Relaxed structures: HfS2

In HfS2, one Hf atom in 9 was replaced by Sr, Ru or Au. All runs used one cell of 27 atoms, in which the atoms and the lattice relaxed.

Sr substituting for Hf in HfS2 (P-3m1), 1 in 9, relaxed in r2SCAN+rVV10 (our DFT code):
{"group": "R3m", "cell": {"a": 11.126, "c": 17.187}, "sites": [["Hf", "3a", 0, 0, 0.3313], ["Hf", "3a", 0, 0, 0.6705], ["Hf", "18c", 0.001, 0.3335, 0.3344], ["S", "9b", 0.0863, 0.5431, 0.7515], ["S", "9b", 0.1095, 0.2189, 0.4147], ["S", "9b", 0.111, 0.2219, 0.7515], ["S", "9b", 0.2058, 0.4116, 0.5813], ["S", "9b", 0.2188, 0.1094, 0.5872], ["S", "9b", 0.222, 0.111, 0.2506], ["Sr", "3a", 0, 0, 0.9945]]}

Sr substituting for Hf in HfS2 (P-3m1), 1 in 9, relaxed in rVV10 (our DFT code):
{"group": "R3m", "cell": {"a": 11.248, "c": 17.146}, "sites": [["Hf", "3a", 0, 0, 0.3309], ["Hf", "3a", 0, 0, 0.6698], ["Hf", "18c", 0.0007, 0.3335, 0.3339], ["S", "9b", 0.0862, 0.5431, 0.7522], ["S", "9b", 0.1095, 0.219, 0.4152], ["S", "9b", 0.1109, 0.2218, 0.752], ["S", "9b", 0.2063, 0.4127, 0.5799], ["S", "9b", 0.2189, 0.1095, 0.5855], ["S", "9b", 0.2219, 0.1109, 0.249], ["Sr", "3a", 0, 0, 0.9947]]}

Sr substituting for Hf in HfS2 (P-3m1), 1 in 9, relaxed in vdW-DF3-opt1 (Quantum ESPRESSO):
{"group": "R3m", "cell": {"a": 11.06, "c": 17.004}, "sites": [["Hf", "3a", 0, 0, 0.3312], ["Hf", "3a", 0, 0, 0.6697], ["Hf", "18c", 0.0013, 0.3335, 0.3342], ["S", "9b", 0.0847, 0.5424, 0.7534], ["S", "9b", 0.1095, 0.2189, 0.4166], ["S", "9b", 0.1108, 0.2216, 0.7527], ["S", "9b", 0.2069, 0.4137, 0.5801], ["S", "9b", 0.219, 0.1095, 0.5848], ["S", "9b", 0.2219, 0.1109, 0.2489], ["Sr", "3a", 0, 0, 0.9973]]}

Ru substituting for Hf in HfS2 (P-3m1), 1 in 9, spin-polarized, relaxed in r2SCAN+rVV10 (our DFT code):
{"group": "R-3m", "cell": {"a": 10.782, "c": 17.583}, "sites": [["Hf", "6c", 0, 0, 0.3357], ["Hf", "18f", 0, 0.3296, 0], ["Ru", "3a", 0, 0, 0], ["S", "18h", 0.1059, 0.2118, 0.0811], ["S", "18h", 0.1091, 0.5545, 0.0827], ["S", "18h", 0.111, 0.222, 0.7485]]}

Ru substituting for Hf in HfS2 (P-3m1), 1 in 9, spin-polarized, relaxed in rVV10 (our DFT code):
{"group": "R-3m", "cell": {"a": 10.892, "c": 17.478}, "sites": [["Hf", "6c", 0, 0, 0.3358], ["Hf", "18f", 0, 0.3292, 0], ["Ru", "3a", 0, 0, 0], ["S", "18h", 0.1062, 0.2124, 0.0832], ["S", "18h", 0.109, 0.5545, 0.0841], ["S", "18h", 0.111, 0.222, 0.75]]}

Au substituting for Hf in HfS2 (P-3m1), 1 in 9, spin-polarized, relaxed in r2SCAN+rVV10 (our DFT code):
{"group": "C2/m", "cell": {"a": 13.395, "b": 10.817, "c": 8.602, "beta": 104.87}, "sites": [["Au", "2d", 0, 0.5, 0.5], ["Hf", "4h", 0, 0.1689, 0.5], ["Hf", "4i", 0.1657, 0, 0.8321], ["Hf", "8j", 0.1727, 0.3359, 0.8298], ["S", "4i", 0.0261, 0, 0.307], ["S", "4i", 0.1434, 0.5, 0.024], ["S", "4i", 0.2057, 0.5, 0.6445], ["S", "8j", 0.0233, 0.341, 0.3109], ["S", "8j", 0.138, 0.1698, 0.0218], ["S", "8j", 0.1921, 0.1656, 0.6376]]}

Au substituting for Hf in HfS2 (P-3m1), 1 in 9, spin-polarized, relaxed in rVV10 (our DFT code):
{"group": "C2/m", "cell": {"a": 13.353, "b": 10.933, "c": 8.632, "beta": 103.9}, "sites": [["Au", "2d", 0, 0.5, 0.5], ["Hf", "4h", 0, 0.1693, 0.5], ["Hf", "4i", 0.1658, 0, 0.8317], ["Hf", "8j", 0.1729, 0.336, 0.8301], ["S", "4i", 0.0273, 0, 0.3058], ["S", "4i", 0.1418, 0.5, 0.0257], ["S", "4i", 0.2098, 0.5, 0.6459], ["S", "8j", 0.0248, 0.3397, 0.3079], ["S", "8j", 0.1364, 0.1697, 0.0231], ["S", "8j", 0.1936, 0.1658, 0.6363]]}
